Relaxed structures: NaNi2In2

In NaNi2In2, a fraction x of the Na atoms was replaced by Ca. Every composition used one cell of 10 atoms with 2 of these sites, and the atoms and the lattice relaxed.

NaNi2In2 (P-1), relaxed in r2SCAN (our DFT code):
{"group": "P-1", "cell": {"a": 3.912, "b": 4.87, "c": 5.655, "alpha": 101.16, "beta": 110.22, "gamma": 90.01}, "sites": [["In", "2i", 0.3553, 0.4249, 0.7106], ["Na", "1a", 0, 0, 0], ["Ni", "2i", 0.2625, 0.8805, 0.5251]]}

NaNi2In2 (P-1), relaxed in PBEsol (our DFT code):
{"group": "P-1", "cell": {"a": 3.881, "b": 4.856, "c": 5.631, "alpha": 101.43, "beta": 110.13, "gamma": 90.02}, "sites": [["In", "2i", 0.3558, 0.425, 0.7117], ["Na", "1a", 0, 0, 0], ["Ni", "2i", 0.2638, 0.8795, 0.5277]]}

NaNi2In2 (P-1), relaxed in GAM (VASP):
{"group": "P-1", "cell": {"a": 4.169, "b": 5.125, "c": 5.7, "alpha": 102.82, "beta": 111.38, "gamma": 90.03}, "sites": [["In", "2i", 0.3467, 0.4171, 0.6936], ["Na", "1a", 0, 0, 0], ["Ni", "2i", 0.2664, 0.8813, 0.5329]]}

NaNi2In2 (P-1), relaxed in r2SCAN+rVV10 (our DFT code):
{"group": "P-1", "cell": {"a": 3.88, "b": 4.858, "c": 5.62, "alpha": 101.11, "beta": 110.17, "gamma": 90.01}, "sites": [["In", "2i", 0.356, 0.4255, 0.7121], ["Na", "1a", 0, 0, 0], ["Ni", "2i", 0.2632, 0.8806, 0.5264]]}

NaNi2In2 (P-1), relaxed in HSE06 (our DFT code):
{"group": "P-1", "cell": {"a": 3.959, "b": 4.914, "c": 5.611, "alpha": 77.91, "beta": 69.34, "gamma": 89.97}, "sites": [["In", "2i", 0.3529, 0.4196, 0.2939], ["Na", "1a", 0, 0, 0], ["Ni", "2i", 0.2643, 0.8753, 0.4715]]}

NaNi2In2 (P-1), relaxed in HISS (our DFT code):
{"group": "P-1", "cell": {"a": 4.067, "b": 4.908, "c": 5.49, "alpha": 103.34, "beta": 111.66, "gamma": 90.07}, "sites": [["In", "2i", 0.349, 0.415, 0.6981], ["Na", "1a", 0, 0, 0], ["Ni", "2i", 0.2639, 0.872, 0.528]]}

NaCaNi4In4 (P-1), relaxed in PBEsol (our DFT code):
{"group": "P-1", "cell": {"a": 5.513, "b": 6.318, "c": 6.319, "alpha": 102.79, "beta": 93.3, "gamma": 112.96}, "sites": [["Ca", "1a", 0, 0, 0], ["In", "2i", 0.2948, 0.611, 0.0355], ["In", "2i", 0.2972, 0.1133, 0.536], ["Na", "1g", 0, 0.5, 0.5], ["Ni", "2i", 0.4681, 0.4249, 0.3076], ["Ni", "2i", 0.4716, 0.9277, 0.8089]]}

NaCaNi4In4 (P-1), relaxed in GAM (VASP):
{"group": "P-1", "cell": {"a": 5.598, "b": 6.621, "c": 6.651, "alpha": 74.82, "beta": 88.25, "gamma": 65.31}, "sites": [["Ca", "1a", 0, 0, 0], ["In", "2i", 0.189, 0.1192, 0.4585], ["In", "2i", 0.3078, 0.3876, 0.0324], ["Na", "1h", 0.5, 0.5, 0.5], ["Ni", "2i", 0.0326, 0.4186, 0.6923], ["Ni", "2i", 0.4628, 0.076, 0.8054]]}

NaCaNi4In4 (P-1), relaxed in r2SCAN+rVV10 (our DFT code):
{"group": "P-1", "cell": {"a": 5.521, "b": 6.322, "c": 6.323, "alpha": 102.71, "beta": 93.43, "gamma": 112.85}, "sites": [["Ca", "1a", 0, 0, 0], ["In", "2i", 0.2953, 0.6111, 0.0363], ["In", "2i", 0.2971, 0.1128, 0.5359], ["Na", "1g", 0, 0.5, 0.5], ["Ni", "2i", 0.4707, 0.4256, 0.3086], ["Ni", "2i", 0.4726, 0.9274, 0.8093]]}

NaCaNi4In4 (P-1), relaxed in HSE06 (our DFT code):
{"group": "P-1", "cell": {"a": 5.496, "b": 6.417, "c": 6.423, "alpha": 102.24, "beta": 93.59, "gamma": 113.59}, "sites": [["Ca", "1a", 0, 0, 0], ["In", "2i", 0.3012, 0.616, 0.0339], ["In", "2i", 0.303, 0.1172, 0.5341], ["Na", "1g", 0, 0.5, 0.5], ["Ni", "2i", 0.4674, 0.4274, 0.306], ["Ni", "2i", 0.4714, 0.9287, 0.8066]]}

NaCaNi4In4 (P-1), relaxed in HISS (our DFT code):
{"group": "P-1", "cell": {"a": 5.401, "b": 6.439, "c": 6.473, "alpha": 75.49, "beta": 86.39, "gamma": 65.4}, "sites": [["Ca", "1a", 0, 0, 0], ["In", "2i", 0.1881, 0.1211, 0.4671], ["In", "2i", 0.3128, 0.3802, 0.0326], ["Na", "1h", 0.5, 0.5, 0.5], ["Ni", "2i", 0.0367, 0.4287, 0.6961], ["Ni", "2i", 0.4599, 0.07, 0.8048]]}

CaNi2In2 (P-1), relaxed in r2SCAN (our DFT code):
{"group": "P-1", "cell": {"a": 4.013, "b": 4.993, "c": 5.522, "alpha": 77.36, "beta": 68.75, "gamma": 89.95}, "sites": [["Ca", "1a", 0, 0, 0], ["In", "2i", 0.3484, 0.422, 0.3024], ["Ni", "2i", 0.2656, 0.8831, 0.4687]]}

CaNi2In2 (P-1), relaxed in PBEsol (our DFT code):
{"group": "P-1", "cell": {"a": 3.969, "b": 4.973, "c": 5.482, "alpha": 77.14, "beta": 68.83, "gamma": 89.93}, "sites": [["Ca", "1a", 0, 0, 0], ["In", "2i", 0.3497, 0.4231, 0.2996], ["Ni", "2i", 0.2673, 0.8827, 0.4655]]}

CaNi2In2 (P-1), relaxed in r2SCAN+rVV10 (our DFT code):
{"group": "P-1", "cell": {"a": 3.985, "b": 4.975, "c": 5.496, "alpha": 77.3, "beta": 68.79, "gamma": 89.95}, "sites": [["Ca", "1a", 0, 0, 0], ["In", "2i", 0.3492, 0.423, 0.3008], ["Ni", "2i", 0.266, 0.883, 0.4678]]}

CaNi2In2 (P-1), relaxed in HISS (our DFT code) (doubtful: it relaxed to a cell whose proportions differ from the given one's by over 8%):
{"group": "P-1", "cell": {"a": 4.214, "b": 5.009, "c": 5.333, "alpha": 76.39, "beta": 66.75, "gamma": 90.0}, "sites": [["Ca", "1a", 0, 0, 0], ["In", "2i", 0.3421, 0.4046, 0.315], ["Ni", "2i", 0.267, 0.871, 0.4662]]}
